Tetragonal Pt3AuZn2 from first principles

The starting structure is a calculated one from the Alexandria database (agm003436087).

Our DFT code relaxed the cell in r2SCAN, with our DFT code's soft PAW datasets, plane waves to 500 eV, Gaussian smearing of 0.1 eV. A copy was also relaxed with PBEsol (our DFT code) and the machine-learned potential PET-MAD-S 1.6.

Computing times, on virtual CPUs of a shared AMD EPYC server
Method | k-points | One run
r2SCAN (our DFT code) | 14×14×4 | 54 s on 1 CPU
r2SCAN (VASP) | 14×14×4 | not given
PBEsol (our DFT code) | 14×14×4 | 34 s on 1 CPU
TASK (VASP) | 14×14×4 | not given
r2SCAN+SOC (our DFT code) | 14×14×4 | 64 s on 2 CPUs
HSE06 (our DFT code) | 13×13×4 | 35 s on 8 CPUs
PET-MAD-S 1.6 | n/a | under 1 s on 1 CPU
One run is the wall time to compute the 6-atom cell from scratch, at fixed geometry with those k-points, plus any analysis of its bands, orbitals and charges, which differs between methods.

The density of states is a broadened average over interpolated bands, and can be 20% or more from the value at the Fermi level itself.

data_Pt3AuZn2
_symmetry_space_group_name_H-M 'P4/mmm'
_symmetry_Int_Tables_number 123
_cell_length_a 2.86
_cell_length_b 2.86
_cell_length_c 10.924
_cell_angle_alpha 90
_cell_angle_beta 90
_cell_angle_gamma 90
loop_
_atom_site_label
_atom_site_fract_x
_atom_site_fract_y
_atom_site_fract_z
Zn1 0.5 0.5 0.1592
Pt1 0 0 0
Pt2 0 0 0.312
Au1 0.5 0.5 0.5

Property | r2SCAN | PBEsol | PET-MAD-S 1.6
Formation energy (eV/atom) | −0.416 | −0.369 | −0.432
Volume per atom (Å³) | 14.89 | 14.62 | 14.96
Bulk modulus (GPa) | n/a | 210 | 172
Density of states at E_F (states/eV per atom) | 0.30 | 0.32 | n/a
Shear modulus (GPa) | n/a | 57 | 53
Debye temperature from elasticity (K) | n/a | 249 | 242
Highest phonon at Γ (cm⁻¹) | n/a | 222 | 223

It has no band gap in r2SCAN. It has none in HSE06 either.

At 0 K, PBEsol finds no imaginary vibration at the zone centre.